Relaxed structures: PtCu3

One point defect at a time was put into PtCu3: Cu vacancy (site 2 of 3); Cu vacancy (site 3 of 3). The perfect cell has 32 atoms. Its lattice was held, and the atoms relaxed.

PtCu3 (C2/m), relaxed in r2SCAN:
{"group": "C2/m", "cell": {"a": 5.259, "b": 5.259, "c": 7.695, "beta": 109.98}, "sites": [["Cu", "4e", 0.25, 0.25, 0], ["Cu", "4h", 0, 0.25, 0.5], ["Cu", "4i", 0.1257, 0.5, 0.2514], ["Pt", "4i", 0.1249, 0, 0.2496]]}

PtCu3 (C2/m), relaxed in PBEsol:
{"group": "C2/m", "cell": {"a": 5.234, "b": 5.234, "c": 7.66, "beta": 109.98}, "sites": [["Cu", "4e", 0.25, 0.25, 0], ["Cu", "4h", 0, 0.25, 0.5], ["Cu", "4i", 0.1257, 0.5, 0.2515], ["Pt", "4i", 0.1248, 0, 0.2495]]}

A neutral Cu vacancy (site 2 of 3) in PtCu3 (C2/m), 32-atom cell, relaxed in r2SCAN:
{"group": "C2", "cell": {"a": 10.518, "b": 10.518, "c": 7.695, "beta": 109.98}, "sites": [["Cu", "2b", 0, 0.1232, 0.5], ["Cu", "2b", 0, 0.3748, 0.5], ["Cu", "2b", 0, 0.6267, 0.5], ["Cu", "4c", 0.0623, 0.7517, 0.2553], ["Cu", "4c", 0.0629, 0.2499, 0.2517], ["Cu", "4c", 0.1244, 0.8747, 0.9995], ["Cu", "4c", 0.1246, 0.6256, 0.9993], ["Cu", "4c", 0.1256, 0.3753, 0], ["Cu", "4c", 0.1258, 0.1244, 0.0021], ["Cu", "4c", 0.1849, 0.9986, 0.7458], ["Cu", "4c", 0.187, 0.5, 0.7473], ["Cu", "4c", 0.2482, 0.8751, 0.4997], ["Cu", "4c", 0.2496, 0.125, 0.4991], ["Pt", "4c", 0.0614, 0.9986, 0.2522], ["Pt", "4c", 0.0632, 0.5005, 0.2503], ["Pt", "4c", 0.1854, 0.7515, 0.7473], ["Pt", "4c", 0.1879, 0.2493, 0.75]]}

A neutral Cu vacancy (site 2 of 3) in PtCu3 (C2/m), 32-atom cell, relaxed in PBEsol:
{"group": "C2", "cell": {"a": 10.468, "b": 10.468, "c": 7.66, "beta": 109.98}, "sites": [["Cu", "2b", 0, 0.1234, 0.5], ["Cu", "2b", 0, 0.3748, 0.5], ["Cu", "2b", 0, 0.6265, 0.5], ["Cu", "4c", 0.0625, 0.7515, 0.2556], ["Cu", "4c", 0.0629, 0.2498, 0.2516], ["Cu", "4c", 0.1243, 0.8747, 0.9995], ["Cu", "4c", 0.1246, 0.6257, 0.9993], ["Cu", "4c", 0.1257, 0.3752, 0.0001], ["Cu", "4c", 0.1258, 0.1244, 0.0024], ["Cu", "4c", 0.1849, 0.9987, 0.7455], ["Cu", "4c", 0.1871, 0.5001, 0.7475], ["Cu", "4c", 0.2484, 0.8751, 0.4997], ["Cu", "4c", 0.2496, 0.125, 0.499], ["Pt", "4c", 0.0613, 0.9985, 0.2525], ["Pt", "4c", 0.0631, 0.5005, 0.2502], ["Pt", "4c", 0.1851, 0.7517, 0.747], ["Pt", "4c", 0.1879, 0.2493, 0.7501]]}

A neutral Cu vacancy (site 3 of 3) in PtCu3 (C2/m), 32-atom cell, relaxed in r2SCAN:
31
Lattice="0 7.4372 0 7.4372 0 0 -1.8593 -1.8593 -7.2316" pbc="T T T"
Cu -0.002 0.002 -5.411
Cu 3.721 0.002 -5.416
Pt 1.863 1.855 -5.428
Pt 5.574 1.856 -5.42
Cu -0.002 3.717 -5.413
Cu 3.721 3.717 -5.411
Pt 1.863 5.582 -5.43
Pt 5.573 5.582 -5.428
Cu 1.859 0.003 -3.612
Cu 5.577 0.019 -3.595
Cu -0.019 1.861 -3.598
Cu 3.738 1.859 -3.595
Cu 1.858 3.715 -3.615
Cu 5.579 3.7 -3.598
Cu -0.004 5.577 -3.615
Cu 3.722 5.578 -3.612
Pt -0.013 0.013 -1.806
Pt 3.731 0.013 -1.805
Cu 1.859 1.86 -1.818
Pt -0.013 3.705 -1.803
Pt 3.732 3.706 -1.806
Cu 1.858 5.577 -1.821
Cu 5.578 5.578 -1.818
Cu 1.859 0.008 -0.004
Cu 5.578 0.022 -0.021
Cu 3.74 1.859 -0.021
Cu 7.417 1.86 -0.018
Cu 1.859 3.711 -0.002
Cu 5.578 3.698 -0.018
Cu 3.727 5.578 -0.004
Cu 7.429 5.578 -0.002

A neutral Cu vacancy (site 3 of 3) in PtCu3 (C2/m), 32-atom cell, relaxed in PBEsol:
31
Lattice="0 7.402 0 7.402 0 0 -1.8505 -1.8505 -7.199" pbc="T T T"
Cu -0.002 0.002 -5.388
Cu 3.703 0.002 -5.389
Pt 1.854 1.847 -5.403
Pt 5.549 1.848 -5.399
Cu -0.001 3.699 -5.389
Cu 3.703 3.699 -5.388
Pt 1.854 5.554 -5.404
Pt 5.548 5.555 -5.403
Cu 1.85 0.003 -3.594
Cu 5.551 0.021 -3.58
Cu -0.021 1.852 -3.583
Cu 3.722 1.85 -3.58
Cu 1.849 3.697 -3.596
Cu 5.553 3.68 -3.583
Cu -0.004 5.55 -3.596
Cu 3.704 5.551 -3.594
Pt -0.015 0.015 -1.798
Pt 3.716 0.015 -1.797
Cu 1.85 1.851 -1.81
Pt -0.015 3.686 -1.795
Pt 3.716 3.686 -1.798
Cu 1.85 5.551 -1.812
Cu 5.552 5.551 -1.81
Cu 1.85 0.008 -0.005
Cu 5.551 0.022 -0.019
Cu 3.723 1.85 -0.019
Cu 7.38 1.85 -0.017
Cu 1.851 3.693 -0.004
Cu 5.551 3.679 -0.017
Cu 3.709 5.551 -0.005
Cu 7.394 5.552 -0.004
